Relaxed structures: Ta2NbCo9

Films of Ta2NbCo9 with (0001) faces were cut to different thicknesses. Each has the bulk's composition, and bare surfaces. Indices refer to the conventional cell of the ordered crystal (R-3m). The in-plane lattice was held at the bulk's, and all atoms relaxed.

Ta2NbCo9 (R-3m), relaxed in r2SCAN:
{"group": "R-3m", "cell": {"a": 5.107, "c": 18.582}, "sites": [["Co", "9e", 0, 0.5, 0], ["Co", "18h", 0.0188, 0.5094, 0.2232], ["Nb", "3a", 0, 0, 0], ["Ta", "6c", 0, 0, 0.2186]]}

The (0001) surface of Ta2NbCo9 (R-3m), 6.2 Å film, spin-polarized, relaxed in PBEsol:
12
Lattice="5.0911 0 0 -2.5456 4.409 0 0 0 17.2465" pbc="T T F"
Ta 0 0 6.609
Co 2.546 0.022 6.594
Co 1.292 2.194 6.594
Co 3.799 2.194 6.594
Co 1.273 0.735 8.623
Co 3.818 0.735 8.623
Nb 0 2.939 8.623
Co 2.546 2.939 8.623
Ta 2.546 1.47 10.638
Co 0 1.448 10.653
Co -1.292 3.685 10.653
Co 1.292 3.685 10.653

The (0001) surface of Ta2NbCo9 (R-3m), 6.2 Å film, spin-polarized, relaxed in r2SCAN:
12
Lattice="5.1067 0 0 -2.5534 4.4225 0 0 0 17.2465" pbc="T T F"
Ta 0 0 6.572
Co 2.553 0.029 6.555
Co 1.302 2.197 6.555
Co 3.805 2.197 6.555
Co 1.277 0.737 8.623
Co 3.83 0.737 8.623
Nb 0 2.948 8.623
Co 2.553 2.948 8.623
Co 0 1.445 10.692
Ta 2.553 1.474 10.675
Co -1.302 3.7 10.692
Co 1.302 3.7 10.692

The (0001) surface of Ta2NbCo9 (R-3m), 12.3 Å film, spin-polarized, relaxed in PBEsol:
24
Lattice="5.0911 0 0 -2.5456 4.409 0 0 0 23.4161" pbc="T T F"
Ta 0 0 6.591
Co 2.546 0.019 6.579
Co 1.289 2.195 6.579
Co 3.802 2.195 6.579
Co 1.267 0.732 8.584
Co 3.824 0.732 8.584
Nb 0 2.939 8.65
Co 2.546 2.946 8.584
Co 0 1.395 10.659
Co -1.337 3.712 10.659
Co 1.337 3.712 10.659
Ta 2.546 1.47 10.752
Ta 0 2.939 12.664
Co 1.208 0.698 12.757
Co 3.883 0.698 12.757
Co 2.546 3.014 12.757
Co 0 1.463 14.833
Nb 2.546 1.47 14.767
Co -1.278 3.677 14.833
Co 1.278 3.677 14.833
Ta 0 0 16.825
Co -1.256 2.214 16.837
Co 1.256 2.214 16.837
Co 0 4.39 16.837

The (0001) surface of Ta2NbCo9 (R-3m), 12.3 Å film, spin-polarized, relaxed in r2SCAN:
24
Lattice="5.1067 0 0 -2.5534 4.4225 0 0 0 23.4161" pbc="T T F"
Ta 0 0 6.543
Co 2.553 0.026 6.52
Co 1.299 2.198 6.52
Co 3.807 2.198 6.52
Co 1.276 0.737 8.55
Co 3.831 0.737 8.55
Co 2.553 2.949 8.55
Nb 0 2.948 8.65
Co 0 1.401 10.659
Ta 2.553 1.474 10.739
Co -1.34 3.722 10.659
Co 1.34 3.722 10.659
Ta 0 2.948 12.677
Co 1.213 0.7 12.758
Co 3.894 0.7 12.758
Co 2.553 3.022 12.758
Nb 2.553 1.474 14.766
Co 0 1.473 14.867
Co -1.277 3.686 14.867
Co 1.277 3.686 14.867
Ta 0 0 16.873
Co -1.254 2.224 16.896
Co 1.254 2.224 16.896
Co 0 4.396 16.896

The (0001) surface of Ta2NbCo9 (R-3m), 18.5 Å film, spin-polarized, relaxed in PBEsol:
36
Lattice="5.0911 0 0 -2.5456 4.409 0 0 0 29.5857" pbc="T T F"
Ta 0 0 6.6
Co 2.546 0.019 6.584
Co 1.289 2.195 6.584
Co 3.802 2.195 6.584
Co 1.269 0.733 8.589
Co 3.822 0.733 8.589
Co 2.546 2.943 8.589
Nb 0 2.939 8.653
Co 0 1.39 10.659
Co -1.342 3.714 10.659
Co 1.342 3.714 10.659
Ta 2.546 1.47 10.758
Ta 0 2.939 12.673
Co 1.202 0.694 12.755
Co 3.889 0.694 12.755
Co 2.546 3.021 12.755
Co 0 1.47 14.793
Nb 2.546 1.47 14.793
Co -1.273 3.674 14.793
Co 1.273 3.674 14.793
Co -1.202 2.245 16.831
Co 1.202 2.245 16.831
Co 0 4.327 16.831
Ta 0 0 16.913
Ta 2.546 1.47 18.827
Co 0 1.55 18.927
Co -1.204 3.634 18.927
Co 1.204 3.634 18.927
Nb 0 0 20.932
Co -1.269 2.207 20.997
Co 1.269 2.207 20.997
Co 0 4.405 20.997
Co 1.289 0.744 23.002
Co 3.802 0.744 23.002
Ta 0 2.939 22.985
Co 2.546 2.92 23.002

The (0001) surface of Ta2NbCo9 (R-3m), 18.5 Å film, spin-polarized, relaxed in r2SCAN (doubtful):
36
Lattice="5.1067 0 0 -2.5534 4.4225 0 0 0 29.5857" pbc="T T F"
Ta 0 0 6.499
Co 2.553 0.026 6.479
Co 1.299 2.198 6.479
Co 3.808 2.198 6.479
Co 1.28 0.739 8.505
Co 3.827 0.739 8.505
Co 2.553 2.944 8.505
Nb 0 2.948 8.623
Co 0 1.402 10.611
Co -1.34 3.722 10.611
Co 1.34 3.722 10.611
Ta 2.553 1.474 10.714
Co 1.214 0.701 12.714
Co 3.893 0.701 12.714
Ta 0 2.948 12.659
Co 2.553 3.021 12.714
Co 0 1.474 14.793
Nb 2.553 1.474 14.793
Co -1.277 3.685 14.793
Co 1.277 3.685 14.793
Ta 0 0 16.927
Co -1.214 2.248 16.872
Co 1.214 2.248 16.872
Co 0 4.35 16.872
Ta 2.553 1.474 18.871
Co 0 1.547 18.975
Co -1.214 3.649 18.975
Co 1.214 3.649 18.975
Nb 0 0 20.963
Co 2.553 0.004 21.08
Co 1.28 2.209 21.08
Co 3.827 2.209 21.08
Co 1.299 0.75 23.107
Co 3.808 0.75 23.107
Ta 0 2.948 23.087
Co 2.553 2.923 23.107
